Relaxed structures: Au2B

In Au2B, every B atom was replaced by C, Al or Ga. Each began in the structure of Au2B, and the atoms and the lattice relaxed within its symmetry.

Au2B (P63/mmc), relaxed in PBEsol (our DFT code):
{"group": "P6_3/mmc", "cell": {"a": 3.102, "c": 10.136}, "sites": [["Au", "4f", "1/3", "2/3", 0.6128], ["B", "2c", "1/3", "2/3", 0.25]]}

Au2B (P63/mmc), relaxed in LDA (GPAW):
{"group": "P6_3/mmc", "cell": {"a": 3.089, "c": 10.119}, "sites": [["Au", "4f", "1/3", "2/3", 0.6125], ["B", "2c", "1/3", "2/3", 0.25]]}

Au2B (P63/mmc), relaxed in r2SCAN (VASP):
{"group": "P6_3/mmc", "cell": {"a": 3.143, "c": 10.151}, "sites": [["Au", "4f", "1/3", "2/3", 0.6129], ["B", "2c", "1/3", "2/3", 0.25]]}

Au2B (P63/mmc), relaxed in MS-B86bl (VASP):
{"group": "P6_3/mmc", "cell": {"a": 3.113, "c": 10.119}, "sites": [["Au", "4f", "1/3", "2/3", 0.6128], ["B", "2c", "1/3", "2/3", 0.25]]}

Au2B (P63/mmc), relaxed in AM05 (SIESTA):
{"group": "P6_3/mmc", "cell": {"a": 3.069, "c": 10.303}, "sites": [["Au", "4f", "1/3", "2/3", 0.6125], ["B", "2c", "1/3", "2/3", 0.25]]}

Au2C (P63/mmc), unstable to distortion according to a learned potential, relaxed in PBEsol (our DFT code):
{"group": "P6_3/mmc", "cell": {"a": 3.108, "c": 10.093}, "sites": [["Au", "4f", "1/3", "2/3", 0.6086], ["C", "2c", "1/3", "2/3", 0.25]]}

Au2C (P63/mmc), unstable to distortion according to a learned potential, relaxed in LDA (GPAW):
{"group": "P6_3/mmc", "cell": {"a": 3.102, "c": 10.061}, "sites": [["Au", "4f", "1/3", "2/3", 0.6086], ["C", "2c", "1/3", "2/3", 0.25]]}

Au2C (P63/mmc), unstable to distortion according to a learned potential, relaxed in r2SCAN (VASP):
{"group": "P6_3/mmc", "cell": {"a": 3.16, "c": 10.106}, "sites": [["Au", "4f", "1/3", "2/3", 0.6082], ["C", "2c", "1/3", "2/3", 0.25]]}

Au2C (P63/mmc), unstable to distortion according to a learned potential, relaxed in MS-B86bl (VASP):
{"group": "P6_3/mmc", "cell": {"a": 3.132, "c": 10.068}, "sites": [["Au", "4f", "1/3", "2/3", 0.6079], ["C", "2c", "1/3", "2/3", 0.25]]}

Au2C (P63/mmc), unstable to distortion according to a learned potential, relaxed in HSE06 (our DFT code):
{"group": "P6_3/mmc", "cell": {"a": 3.12, "c": 10.219}, "sites": [["Au", "4f", "1/3", "2/3", 0.6099], ["C", "2c", "1/3", "2/3", 0.25]]}

Au2Al (P63/mmc), relaxed in PBEsol (our DFT code):
{"group": "P6_3/mmc", "cell": {"a": 3.184, "c": 11.682}, "sites": [["Al", "2c", "1/3", "2/3", 0.25], ["Au", "4f", "1/3", "2/3", 0.5946]]}

Au2Al (P63/mmc), relaxed in LDA (GPAW):
{"group": "P6_3/mmc", "cell": {"a": 3.179, "c": 11.564}, "sites": [["Al", "2c", "1/3", "2/3", 0.25], ["Au", "4f", "1/3", "2/3", 0.5951]]}

Au2Al (P63/mmc), relaxed in r2SCAN (VASP) (doubtful: it relaxed to a cell whose proportions differ from the given one's by over 8%):
{"group": "P6_3/mmc", "cell": {"a": 3.376, "c": 10.909}, "sites": [["Al", "2c", "1/3", "2/3", 0.25], ["Au", "4f", "1/3", "2/3", 0.5965]]}

Au2Al (P63/mmc), relaxed in MS-B86bl (VASP):
{"group": "P6_3/mmc", "cell": {"a": 3.194, "c": 11.695}, "sites": [["Al", "2c", "1/3", "2/3", 0.25], ["Au", "4f", "1/3", "2/3", 0.5945]]}

Au2Al (P63/mmc), relaxed in HSE06 (our DFT code) (doubtful: it relaxed to a cell whose proportions differ from the given one's by over 8%):
{"group": "P6_3/mmc", "cell": {"a": 3.05, "c": 12.649}, "sites": [["Al", "2c", "1/3", "2/3", 0.25], ["Au", "4f", "1/3", "2/3", 0.5955]]}

Au2Ga (P63/mmc), unstable to distortion according to a learned potential, relaxed in PBEsol (our DFT code):
{"group": "P6_3/mmc", "cell": {"a": 3.713, "c": 9.316}, "sites": [["Au", "4f", "1/3", "2/3", 0.5949], ["Ga", "2c", "1/3", "2/3", 0.25]]}

Au2Ga (P63/mmc), unstable to distortion according to a learned potential, relaxed in LDA (GPAW):
{"group": "P6_3/mmc", "cell": {"a": 3.69, "c": 9.295}, "sites": [["Au", "4f", "1/3", "2/3", 0.5952], ["Ga", "2c", "1/3", "2/3", 0.25]]}

Au2Ga (P63/mmc), unstable to distortion according to a learned potential, relaxed in r2SCAN (VASP):
{"group": "P6_3/mmc", "cell": {"a": 3.76, "c": 9.313}, "sites": [["Au", "4f", "1/3", "2/3", 0.5955], ["Ga", "2c", "1/3", "2/3", 0.25]]}

Au2Ga (P63/mmc), unstable to distortion according to a learned potential, relaxed in MS-B86bl (VASP):
{"group": "P6_3/mmc", "cell": {"a": 3.778, "c": 9.115}, "sites": [["Au", "4f", "1/3", "2/3", 0.5945], ["Ga", "2c", "1/3", "2/3", 0.25]]}

Au2Ga (P63/mmc), unstable to distortion according to a learned potential, relaxed in HSE06 (our DFT code):
{"group": "P6_3/mmc", "cell": {"a": 3.765, "c": 9.347}, "sites": [["Au", "4f", "1/3", "2/3", 0.5954], ["Ga", "2c", "1/3", "2/3", 0.25]]}

Au2Ga (P63/mmc), unstable to distortion according to a learned potential, relaxed in AM05 (SIESTA):
{"group": "P6_3/mmc", "cell": {"a": 3.726, "c": 9.334}, "sites": [["Au", "4f", "1/3", "2/3", 0.5944], ["Ga", "2c", "1/3", "2/3", 0.25]]}

Au2C (P63/mmc), held on the lattice of Au2B, relaxed in PBEsol (our DFT code):
{"group": "P6_3/mmc", "cell": {"a": 3.102, "c": 10.136}, "sites": [["Au", "4f", "1/3", "2/3", 0.6087], ["C", "2c", "1/3", "2/3", 0.25]]}

Au2C (P63/mmc), held on the lattice of Au2B, relaxed in LDA (GPAW):
{"group": "P6_3/mmc", "cell": {"a": 3.089, "c": 10.119}, "sites": [["Au", "4f", "1/3", "2/3", 0.6087], ["C", "2c", "1/3", "2/3", 0.25]]}

Au2C (P63/mmc), held on the lattice of Au2B, relaxed in r2SCAN (VASP):
{"group": "P6_3/mmc", "cell": {"a": 3.143, "c": 10.151}, "sites": [["Au", "4f", "1/3", "2/3", 0.6082], ["C", "2c", "1/3", "2/3", 0.25]]}

Au2C (P63/mmc), held on the lattice of Au2B, relaxed in MS-B86bl (VASP):
{"group": "P6_3/mmc", "cell": {"a": 3.113, "c": 10.119}, "sites": [["Au", "4f", "1/3", "2/3", 0.608], ["C", "2c", "1/3", "2/3", 0.25]]}

Au2C (P63/mmc), held on the lattice of Au2B, relaxed in HSE06 (our DFT code):
{"group": "P6_3/mmc", "cell": {"a": 3.116, "c": 10.23}, "sites": [["Au", "4f", "1/3", "2/3", 0.6099], ["C", "2c", "1/3", "2/3", 0.25]]}
